Crystal record: In2Ga3Al2N7 (Cm)

The starting structure is that of GaN (F-43m), with 2/7 of the Ga replaced by In and 2/7 of the Ga replaced by Al in one ordered arrangement.

How was it computed?
Our DFT code relaxed the cell in r2SCAN, with our DFT code's soft PAW datasets, plane waves to 500 eV, Gaussian smearing of 0.02 eV. A copy was also relaxed with PBEsol (our DFT code) and the machine-learned potential MACE-MPA-0.

Computing times, on virtual CPUs of a shared AMD EPYC server
Method | k-points | One run
r2SCAN (our DFT code) | 8×8×3 | 1.8 min on 1 CPU
r2SCAN (VASP) | 8×8×3 | not given
PBEsol (our DFT code) | 8×8×3 | 69 s on 1 CPU
mBJ (VASP) | 8×8×3 | not given
TASK (VASP) | 8×8×3 | not given
HSE06 (our DFT code) | 4×4×2 | 94 s on 1 CPU
HSE06 (VASP) | 4×4×2 | not given
MACE-MPA-0 | n/a | under 1 s on 1 CPU
One run is the wall time to compute the 14-atom cell from scratch, at fixed geometry with those k-points, plus any analysis of its bands, orbitals and charges, which differs between methods. Semilocal runs correct the energies, forces and stresses of HSE06 (our DFT code) and HSE06 (VASP) for a coarse k-mesh, and a single run's time leaves them out.

The hardness isn't simulated, but is estimated as 0.151 times the shear modulus, by Teter's empirical rule. In tests on known covalent crystals, that was typically within 20% of the measured hardness, and at times 50% off. It leaves out the hardening of real samples by alloying, dopants and other defects.

Where are the atoms?
The crystal is monoclinic (Cm). Its primitive cell in POSCAR format:
In2Ga3Al2N7
1.0
5.4055 -1.6221 0.0093
5.4055 1.6221 0.0093
-0.966 0 9.7085
N Al Ga In
7 2 3 2
Direct
0.9123 0.9123 0.8179
0.3157 0.3157 0.5437
0.7371 0.7371 0.2788
0.1742 0.1742 0.965
0.6029 0.6029 0.6477
0.0289 0.0289 0.3889
0.4773 0.4773 0.1123
0.1388 0.1388 0.5564
0.5652 0.5652 0.2923
0.0041 0.0041 0.0025
0.4357 0.4357 0.7086
0.855 0.855 0.4406
0.2855 0.2855 0.1545
0.717 0.717 0.8407

What does the calculation predict?
Method | Formation energy (eV/atom) | Bulk modulus (GPa) | Vickers hardness estimate (GPa) | Shear modulus (GPa)
r2SCAN | −0.711 | n/a | n/a | n/a
PBEsol | −0.615 | 172 | 13.2 | 87
MACE-MPA-0 | −0.589 | 152 | 12.3 | 81

What is known of its stability?
At 0 K, PBEsol finds no imaginary vibration at the zone centre.